Relaxed structures: La2OsFeSi4

In La2OsFeSi4, a fraction x of the Os atoms was replaced by Rh. Every composition used one cell of 16 atoms with 2 of these sites, and the atoms and the lattice relaxed.

La2OsFeSi4 (Pm), relaxed in r2SCAN (VASP):
{"group": "Pm", "cell": {"a": 4.251, "b": 4.111, "c": 8.822, "beta": 103.94}, "sites": [["Fe", "1a", 0.6446, 0, 0.2898], ["La", "1a", 0.0006, 0, 0.0014], ["La", "1b", 0.7891, 0.5, 0.5775], ["Os", "1b", 0.1447, 0.5, 0.2891], ["Si", "1a", 0.2075, 0, 0.4155], ["Si", "1a", 0.3585, 0, 0.7156], ["Si", "1b", 0.4311, 0.5, 0.8635], ["Si", "1b", 0.5835, 0.5, 0.1667]]}

La2OsFeSi4 (Pm), relaxed in PBEsol (VASP):
{"group": "Pm", "cell": {"a": 4.201, "b": 4.085, "c": 8.743, "beta": 103.89}, "sites": [["Fe", "1a", 0.6448, 0, 0.29], ["La", "1a", 0.0003, 0, 0.0008], ["La", "1b", 0.7891, 0.5, 0.578], ["Os", "1b", 0.1446, 0.5, 0.289], ["Si", "1a", 0.2092, 0, 0.4188], ["Si", "1a", 0.358, 0, 0.7157], ["Si", "1b", 0.4319, 0.5, 0.864], ["Si", "1b", 0.5816, 0.5, 0.1629]]}

La4OsRhFe2Si8 (Cm), relaxed in PBEsol (VASP):
{"group": "Cm", "cell": {"a": 8.365, "b": 8.134, "c": 8.768, "beta": 103.79}, "sites": [["Fe", "4b", 0.0726, 0.2501, 0.2902], ["La", "2a", 0.1436, 0, 0.5792], ["La", "2a", 0.1457, 0.5, 0.5785], ["La", "4b", 0.2501, 0.2503, 0.9997], ["Os", "2a", 0.3224, 0.5, 0.2896], ["Rh", "2a", 0.322, 0, 0.288], ["Si", "2a", 0.0394, 0, 0.1611], ["Si", "2a", 0.0411, 0.5, 0.161], ["Si", "2a", 0.4664, 0.5, 0.8648], ["Si", "2a", 0.4665, 0, 0.864], ["Si", "4b", 0.355, 0.2492, 0.42], ["Si", "4b", 0.4287, 0.2498, 0.7161]]}

La2RhFeSi4 (Pm), relaxed in r2SCAN (VASP):
{"group": "Pm", "cell": {"a": 4.215, "b": 4.073, "c": 8.874, "beta": 103.73}, "sites": [["Fe", "1a", 0.645, 0, 0.2898], ["La", "1a", 0.9995, 0, 0.9994], ["La", "1b", 0.7899, 0.5, 0.5795], ["Rh", "1b", 0.1444, 0.5, 0.2889], ["Si", "1a", 0.2098, 0, 0.4193], ["Si", "1a", 0.3586, 0, 0.7163], ["Si", "1b", 0.4319, 0.5, 0.8646], ["Si", "1b", 0.5806, 0.5, 0.1614]]}

La2RhFeSi4 (Pm), relaxed in PBEsol (VASP):
{"group": "Pm", "cell": {"a": 4.161, "b": 4.045, "c": 8.8, "beta": 103.67}, "sites": [["Fe", "1a", 0.6451, 0, 0.2903], ["La", "1a", 0.9994, 0, 0.9986], ["La", "1b", 0.79, 0.5, 0.58], ["Rh", "1b", 0.1443, 0.5, 0.2886], ["Si", "1a", 0.2108, 0, 0.4216], ["Si", "1a", 0.3578, 0, 0.7158], ["Si", "1b", 0.4328, 0.5, 0.8652], ["Si", "1b", 0.5795, 0.5, 0.159]]}
